Computed properties of RuPd3Si3Ge (Pm)

RuPd3Si3Ge was built from IrPd3Ge4 (Pm) by replacing Ir by Ru, then replacing 75% of the Ge by Si in an ordered pattern.

Method
VASP relaxed the cell in r2SCAN, with PBE PAW potentials (Si, Ge_d, Ru_pv, Pd), a 500 eV cutoff, Gaussian smearing of 0.1 eV. That geometry also served for the hybrid HSE06 (VASP). A copy was also relaxed with PBEsol (VASP).

Computing times, on virtual CPUs of a shared Intel Xeon server
Method | k-points | One run
r2SCAN (VASP) | 7×12×6 | 5.2 min on 2 CPUs
PBEsol (VASP) | 7×12×6 | 4.2 min on 1 CPU
revTPSS (VASP) | 7×12×6 | 4.8 min on 2 CPUs
HSE06 (VASP) | 6×10×6 | 56 min on 16 CPUs
One run is the wall time to compute the 8-atom cell from scratch, at fixed geometry with those k-points, plus any analysis of its bands, orbitals and charges, which differs between methods. HSE06 (VASP) takes its exact exchange from every second k-point along each axis.

HSE06 tends to make a metal's bands too wide and its moments too large, so a GGA is often nearer to measurement. The density of states is a broadened average over interpolated bands, and can be 20% or more from the value at the Fermi level itself.

Structure
data_RuPd3Si3Ge
_symmetry_space_group_name_H-M 'Pm'
_symmetry_Int_Tables_number 6
_cell_length_a 5.698
_cell_length_b 3.237
_cell_length_c 6.375
_cell_angle_alpha 90
_cell_angle_beta 90.06
_cell_angle_gamma 90
loop_
_atom_site_label
_atom_site_fract_x
_atom_site_fract_y
_atom_site_fract_z
Si1 0.6856 0 0.2472
Si2 0.1762 0 0.6347
Ge1 0.8229 0.5 0.7569
Si3 0.3048 0.5 0.1221
Pd1 0.4961 0 0.8852
Pd2 0 0.5 0.3891
Pd3 0.4951 0.5 0.4834
Ru1 0.0052 0 0.005

Properties
Property | r2SCAN | HSE06 | PBEsol
Formation energy (eV/atom) | −0.512 | n/a | −0.595
Volume per atom (Å³) | 14.70 | n/a | 14.45
Density of states within 0.4 eV of E_F (states/eV per atom) | 0.27 | 0.19 | 0.29

It has no band gap in r2SCAN, and the states at the Fermi level are mainly Ru d and Pd d. It has none in HSE06 either.

Stability
At 0 K, the machine-learned potential PET-MAD-S 1.6 finds no imaginary vibration in a supercell of 16 atoms. Its r2SCAN energy of mixing from RuPd3Ge4 and RuPd3Si4 in the Pm structure is +14 meV/atom.